Relaxed structures: CuInS2

In CuInS2, one Cu atom in 8 was replaced by Li, Ge or Bi. All runs used one cell of 32 atoms, in which the atoms and the lattice relaxed.

Li substituting for Cu in CuInS2 (P-4m2), 1 in 8, relaxed in r2SCAN:
{"group": "I-42m", "cell": {"a": 11.143, "c": 11.018}, "sites": [["Cu", "2b", 0, 0, 0.5], ["Cu", "4c", 0, 0.5, 0], ["Cu", "8i", 0.2487, 0.2487, 0.5011], ["In", "16j", 0.0002, 0.2509, 0.2514], ["Li", "2a", 0, 0, 0], ["S", "8i", 0.1245, 0.1245, 0.3892], ["S", "8i", 0.1294, 0.1294, 0.8842], ["S", "16j", 0.1244, 0.3749, 0.1109]]}

Li substituting for Cu in CuInS2 (P-4m2), 1 in 8, relaxed in PBEsol:
{"group": "I-42m", "cell": {"a": 11.066, "c": 10.935}, "sites": [["Cu", "2b", 0, 0, 0.5], ["Cu", "4c", 0, 0.5, 0], ["Cu", "8i", 0.2483, 0.2483, 0.5012], ["In", "16j", 0.0003, 0.2509, 0.2512], ["Li", "2a", 0, 0, 0], ["S", "8i", 0.1243, 0.1243, 0.3911], ["S", "8i", 0.1301, 0.1301, 0.8862], ["S", "16j", 0.1245, 0.375, 0.1088]]}

Ge substituting for Cu in CuInS2 (P-4m2), 1 in 8, relaxed in r2SCAN:
{"group": "I-42m", "cell": {"a": 11.299, "c": 11.049}, "sites": [["Cu", "2b", 0, 0, 0.5], ["Cu", "4c", 0, 0.5, 0], ["Cu", "8i", 0.2453, 0.2453, 0.5043], ["Ge", "2a", 0, 0, 0], ["In", "16j", 0.003, 0.2548, 0.2557], ["S", "8i", 0.1231, 0.1231, 0.3902], ["S", "8i", 0.1398, 0.1398, 0.8758], ["S", "16j", 0.1233, 0.3747, 0.1092]]}

Ge substituting for Cu in CuInS2 (P-4m2), 1 in 8, relaxed in PBEsol:
{"group": "I-42m", "cell": {"a": 11.207, "c": 10.978}, "sites": [["Cu", "2b", 0, 0, 0.5], ["Cu", "4c", 0, 0.5, 0], ["Cu", "8i", 0.2451, 0.2451, 0.5048], ["Ge", "2a", 0, 0, 0], ["In", "16j", 0.0033, 0.2547, 0.2555], ["S", "8i", 0.1231, 0.1231, 0.3924], ["S", "8i", 0.1405, 0.1405, 0.8774], ["S", "16j", 0.1233, 0.3749, 0.1072]]}

Bi substituting for Cu in CuInS2 (P-4m2), 1 in 8, relaxed in r2SCAN:
32
Lattice="0.0628 7.844 -5.4841 8.0314 0.0144 -5.5535 -8.0533 -0.1331 -5.5848" pbc="T T T"
Bi 0.562 7.626 -16.18
In 2.022 6.135 -14.057
S 2.01 4.01 -12.465
S -1.856 7.721 -12.364
S 5.811 7.778 -12.413
S -2.044 3.703 -12.297
Cu 0.036 3.96 -11.255
Cu 3.918 3.877 -11.171
Cu 0.054 7.743 -11.063
Cu 4.015 7.801 -10.976
S -3.903 5.744 -9.908
S -0.005 5.818 -9.822
S 3.992 5.795 -9.841
S 0.03 2.27 -9.632
In -6.067 2.027 -8.433
In 2.002 5.842 -8.367
In -2.113 1.899 -8.33
In -2.021 5.794 -8.321
In 2.094 1.943 -8.192
In 5.881 5.813 -8.215
S -5.596 -0.082 -7.083
S -2.082 3.821 -6.779
S 1.988 -0.006 -6.671
S 2.006 3.96 -6.705
Cu -0.068 3.67 -5.673
Cu -3.787 -0.074 -5.533
Cu 4.017 3.922 -5.521
S -0.033 1.806 -4.287
S -4.057 1.915 -4.331
S 4.013 1.954 -4.317
S -0.208 5.292 -4.067
In -2.054 1.92 -2.806

Bi substituting for Cu in CuInS2 (P-4m2), 1 in 8, relaxed in PBEsol:
32
Lattice="0.0519 7.8003 -5.447 7.9599 0.0077 -5.5103 -7.9813 -0.1177 -5.5411" pbc="T T T"
Bi 0.533 7.595 -16.059
In 1.996 6.095 -13.931
S 1.987 3.991 -12.337
S 5.796 7.742 -12.276
S -2.039 3.709 -12.186
S -1.848 7.691 -12.244
Cu 0.015 3.959 -11.181
Cu 3.885 3.855 -11.072
Cu 0.048 7.707 -10.976
Cu 3.989 7.761 -10.903
S -3.884 5.725 -9.853
S -0.017 5.791 -9.776
S 3.953 5.766 -9.795
S 0.01 2.292 -9.59
In -6.025 2.029 -8.363
In -2.103 1.896 -8.265
In 5.917 1.931 -8.293
In -2.012 5.772 -8.255
In 1.976 5.794 -8.303
In 2.059 1.909 -8.155
In 5.829 5.788 -8.162
S -5.538 -0.073 -7.014
S -2.072 3.81 -6.705
S 1.98 -0.006 -6.589
S 1.987 3.915 -6.647
Cu -0.066 3.644 -5.651
Cu -3.769 -0.068 -5.495
Cu 3.968 3.895 -5.476
S -0.043 1.804 -4.284
S -4.021 1.902 -4.329
S 3.965 1.939 -4.305
S -0.187 5.236 -4.048
